Computed properties of AlB5Sb6 (Pm)

This crystal was modelled from AlB5N6 (Pm; itself made from BN by substitution) by replacing N by Sb.

The geometry is from rev-vdW-DF2 (VASP, 520 eV cutoff) under symmetry constraints. Single-point runs followed with r2SCAN+rVV10 (VASP).

Computing times, on virtual CPUs of a shared server
Method | k-points | One run
rev-vdW-DF2 (VASP) | 4×9×4 | 3.4 min on 4 CPUs
r2SCAN+rVV10 (VASP) | 4×9×4 | 5.2 min on 6 CPUs
One run is the wall time to compute the 12-atom cell from scratch, at fixed geometry with those k-points, plus any analysis of its bands, orbitals and charges, which differs between methods.

An atom moved by 1.0 Å as the cell relaxed, so its bonds may not be those that it was built with. The cell's proportions changed by 41% as it relaxed.

data_AlB5Sb6
_symmetry_space_group_name_H-M 'Pm'
_symmetry_Int_Tables_number 6
_cell_length_a 6.657
_cell_length_b 3.803
_cell_length_c 9.758
_cell_angle_alpha 90
_cell_angle_beta 102.98
_cell_angle_gamma 90
loop_
_atom_site_label
_atom_site_fract_x
_atom_site_fract_y
_atom_site_fract_z
B1 0.1042 0 0.0211
B2 0.5955 0.5 0.0183
B3 0.3208 0 0.6829
B4 0.5337 0 0.3389
B5 0.045 0.5 0.3426
Sb1 0.0458 0 0.7815
Sb2 0.4962 0.5 0.773
Sb3 0.2363 0 0.4325
Sb4 0.7288 0.5 0.4049
Sb5 0.4562 0 0.0984
Sb6 0.9612 0.5 0.097
Al1 0.8169 0.5 0.6739

In rev-vdW-DF2 it is unstable against its elements.

Property | rev-vdW-DF2 | r2SCAN+rVV10
Band gap (eV) | 0.03 | 0.15
Formation energy (eV/atom) | 0.417 | n/a
Volume per atom (Å³) | 20.06 | n/a